HgCuC2O6 (R-3)

HgCuC2O6 was derived from HgZnC2O6 (R-3; itself made from MgCdC2O6 by substitution) by replacing Zn by Cu.

How was it computed?
VASP relaxed the cell in PBE, with PBE PAW potentials (C, O, Cu, Hg), a 520 eV cutoff, Gaussian smearing of 0.1 eV. A copy was also relaxed with the machine-learned potential MACE-MPA-0.

Computing times, on virtual CPUs of a shared server
Method | k-points | One run
PBE (VASP) | 8×8×8 | 5.1 min on 2 CPUs
MACE-MPA-0 | n/a | under 1 s on 1 CPU
One run is the wall time to compute the 10-atom cell from scratch, at fixed geometry with those k-points, plus any analysis of its bands, orbitals and charges, which differs between methods.

A machine-learned potential finds that this structure, once disturbed, distorts and gains at least 25 meV per atom. The density of states is a broadened average over interpolated bands, and can be 20% or more from the value at the Fermi level itself. PBE often misses the gap of magnetic compounds like this one. The formation energy's elemental references include diamond-cubic C. Bulk HgCuC2O6 was computed with parallel spins. At its relaxed geometry under PBE, one antiparallel start ends about 30 meV per magnetic atom higher, and no other order was tried.

Where are the atoms?
The crystal is trigonal, R-3 (No. 148, hexagonal axes), with a = 4.890 Å, c = 16.255 Å. Its sites are C 6c (0, 0, 0.2424); O 18f (0.4166, 0.0546, 0.0903); Cu 3b (0, 0, 1/2); Hg 3a (0, 0, 0).

What does the calculation predict?
Property | Method and value
Formation energy (eV/atom) | PBE gives −0.970, MACE-MPA-0 gives −1.116
Spin moment per atom (μB) | PBE gives 0.10
Volume per atom (Å³) | PBE gives 11.22, MACE-MPA-0 gives 11.15
Density of states at E_F (states/eV per atom) | PBE gives 0.46

It has no band gap in PBE, and the states at the Fermi level are mainly Cu d and O p.

What is known of its stability?
At 0 K, MACE-MPA-0 finds it unstable against strain.